AgSbSe2S (Cmc21)

AgSbSe2S was modelled from AgNbSe3 (Cmcm) by replacing Nb by Sb, then replacing 33.3% of the Se by S in an ordered pattern.

The geometry is from r2SCAN (our DFT code, 500 eV cutoff) under symmetry constraints. Single-point runs followed with the hybrid HSE06 (VASP). Values from PBEsol (our DFT code) and the machine-learned potential MACE-MPA-0 follow a separate relaxation.

Computing times, on virtual CPUs of a shared AMD EPYC server
Method | k-points | One run
r2SCAN (our DFT code) | 8×8×4 | 3 min on 1 CPU
PBEsol (our DFT code) | 8×8×4 | 1.9 min on 1 CPU
r2SCAN+D4+SOC (our DFT code) | 8×8×4 | 2 min on 6 CPUs
mBEEF (VASP) | 8×8×4 | not given
HSE06 (VASP) | 5×5×2 | not given
MACE-MPA-0 | n/a | under 1 s on 1 CPU
One run is the wall time to compute the 10-atom cell from scratch, at fixed geometry with those k-points, plus any analysis of its bands, orbitals and charges, which differs between methods.

A machine-learned potential finds that this structure, once disturbed, distorts and gains at least 43 meV per atom. Spin-orbit coupling is left out of the properties listed below, though the crystal holds Sb. The formation energy's elemental references include the S8 molecule.

data_AgSbSe2S
_symmetry_space_group_name_H-M 'Cmc21'
_symmetry_Int_Tables_number 36
_cell_length_a 3.993
_cell_length_b 14.128
_cell_length_c 8.658
_cell_angle_alpha 90
_cell_angle_beta 90
_cell_angle_gamma 90
loop_
_atom_site_label
_atom_site_fract_x
_atom_site_fract_y
_atom_site_fract_z
Se1 0 0.1116 0.2509
S1 0 0.3797 0.3764
Se2 0 0.3801 0.118
Sb1 0 0.7449 0.2614
Ag1 0 0.0068 0.9932

Ag has 2 S at 2.75 and 4 Se at 2.68 to 2.89 Å; Sb has 2 S at 2.93 and 4 Se at 2.75 to 3.03 Å.

At 0 K, r2SCAN finds it unstable, with imaginary vibration at the zone centre (down to 55i cm⁻¹).

Method | Band gap (eV) | Formation energy (eV/atom) | Volume per atom (Å³)
r2SCAN | 0.00 | −0.062 | 24.42
HSE06 | 0.19 | n/a | n/a
PBEsol | 0.00 | −0.050 | 23.10
MACE-MPA-0 | n/a | −0.037 | 24.81

It has no band gap in r2SCAN.